Relaxed structures: Ga2AlAsSb2

In Ga2AlAsSb2, one Sb atom in 8 (next to 3 Al and 1 Ga) was replaced by Si, Ge or Te. All runs used one cell of 24 atoms, in which the atoms and the lattice relaxed.

Si substituting for Sb (next to 3 Al and 1 Ga) in Ga2AlAsSb2 (P3m1), 1 in 8, relaxed in PBEsol (GPAW):
{"group": "P3m1", "cell": {"a": 8.397, "c": 10.322}, "sites": [["Al", "1c", "2/3", "1/3", 0.6792], ["Al", "3d", 0.1558, 0.3115, 0.6747], ["As", "1c", "2/3", "1/3", 0.9182], ["As", "3d", 0.1662, 0.3325, 0.9134], ["Ga", "1a", 0, 0, 0.3562], ["Ga", "1b", "1/3", "2/3", 0.9839], ["Ga", "3d", 0.3311, 0.1656, 0.9882], ["Ga", "3d", 0.501, 0.0019, 0.3348], ["Sb", "1b", "1/3", "2/3", 0.2412], ["Sb", "3d", 0.0043, 0.5021, 0.5883], ["Sb", "3d", 0.3268, 0.1634, 0.2446], ["Si", "1a", 0, 0, 0.5888]]}

Ge substituting for Sb (next to 3 Al and 1 Ga) in Ga2AlAsSb2 (P3m1), 1 in 8, relaxed in PBEsol (GPAW):
{"group": "P3m1", "cell": {"a": 8.406, "c": 10.337}, "sites": [["Al", "1c", "2/3", "1/3", 0.6793], ["Al", "3d", 0.1574, 0.3148, 0.6758], ["As", "1c", "2/3", "1/3", 0.9178], ["As", "3d", 0.1664, 0.3329, 0.9141], ["Ga", "1a", 0, 0, 0.3539], ["Ga", "1b", "1/3", "2/3", 0.9851], ["Ga", "3d", 0.3316, 0.1658, 0.9881], ["Ga", "3d", 0.5009, 0.0018, 0.3344], ["Ge", "1a", 0, 0, 0.5888], ["Sb", "1b", "1/3", "2/3", 0.2418], ["Sb", "3d", 0.0035, 0.5018, 0.5878], ["Sb", "3d", 0.3276, 0.1638, 0.2442]]}

Te substituting for Sb (next to 3 Al and 1 Ga) in Ga2AlAsSb2 (P3m1), 1 in 8, relaxed in PBEsol (GPAW):
{"group": "P3m1", "cell": {"a": 8.503, "c": 10.406}, "sites": [["Al", "1c", "2/3", "1/3", 0.684], ["Al", "3d", 0.1716, 0.3431, 0.6853], ["As", "1c", "2/3", "1/3", 0.9196], ["As", "3d", 0.1658, 0.3317, 0.9199], ["Ga", "1a", 0, 0, 0.3203], ["Ga", "1b", "1/3", "2/3", 0.9843], ["Ga", "3d", 0.0025, 0.5013, 0.3321], ["Ga", "3d", 0.3342, 0.1671, 0.987], ["Sb", "1b", "1/3", "2/3", 0.2402], ["Sb", "3d", 0.337, 0.1685, 0.2428], ["Sb", "3d", 0.5014, 0.0027, 0.5873], ["Te", "1a", 0, 0, 0.5889]]}
